Relaxed structures: ZnIn2SnO6

In ZnIn2SnO6, every Zn atom was replaced by Mg, Cu or Cd. Each began in the structure of ZnIn2SnO6, and the atoms and the lattice relaxed within its symmetry.

ZnIn2SnO6 (P-6m2), unstable to distortion according to a learned potential, relaxed in PBE (VASP):
{"group": "P-6m2", "cell": {"a": 3.557, "c": 12.102}, "sites": [["In", "2i", "2/3", "1/3", 0.2276], ["O", "1e", "2/3", "1/3", 0], ["O", "1f", "2/3", "1/3", 0.5], ["O", "2g", 0, 0, 0.1748], ["O", "2h", "1/3", "2/3", 0.3347], ["Sn", "1d", "1/3", "2/3", 0.5], ["Zn", "1a", 0, 0, 0]]}

MgIn2SnO6 (P-6m2), unstable to distortion according to a learned potential, relaxed in PBE (VASP):
{"group": "P-6m2", "cell": {"a": 3.57, "c": 11.902}, "sites": [["In", "2i", "2/3", "1/3", 0.2232], ["Mg", "1a", 0, 0, 0], ["O", "1e", "2/3", "1/3", 0], ["O", "1f", "2/3", "1/3", 0.5], ["O", "2g", 0, 0, 0.1725], ["O", "2h", "1/3", "2/3", 0.3326], ["Sn", "1d", "1/3", "2/3", 0.5]]}

CuIn2SnO6 (P-6m2), spin-polarized, unstable to distortion according to a learned potential, relaxed in PBE (VASP):
{"group": "P-6m2", "cell": {"a": 3.582, "c": 11.722}, "sites": [["Cu", "1a", 0, 0, 0], ["In", "2i", "2/3", "1/3", 0.2216], ["O", "1e", "2/3", "1/3", 0], ["O", "1f", "2/3", "1/3", 0.5], ["O", "2g", 0, 0, 0.1654], ["O", "2h", "1/3", "2/3", 0.3267], ["Sn", "1d", "1/3", "2/3", 0.5]]}

CdIn2SnO6 (P-6m2), unstable to distortion according to a learned potential, relaxed in PBE (VASP):
{"group": "P-6m2", "cell": {"a": 3.603, "c": 12.838}, "sites": [["Cd", "1a", 0, 0, 0], ["In", "2i", "2/3", "1/3", 0.2459], ["O", "1e", "2/3", "1/3", 0], ["O", "1f", "2/3", "1/3", 0.5], ["O", "2g", 0, 0, 0.1928], ["O", "2h", "1/3", "2/3", 0.3437], ["Sn", "1d", "1/3", "2/3", 0.5]]}

CdIn2SnO6 (P-6m2), held on the lattice of ZnIn2SnO6, relaxed in PBE (VASP):
{"group": "P-6m2", "cell": {"a": 3.559, "c": 12.092}, "sites": [["Cd", "1a", 0, 0, 0], ["In", "2i", "2/3", "1/3", 0.239], ["O", "1e", "2/3", "1/3", 0], ["O", "1f", "2/3", "1/3", 0.5], ["O", "2g", 0, 0, 0.1894], ["O", "2h", "1/3", "2/3", 0.3373], ["Sn", "1d", "1/3", "2/3", 0.5]]}
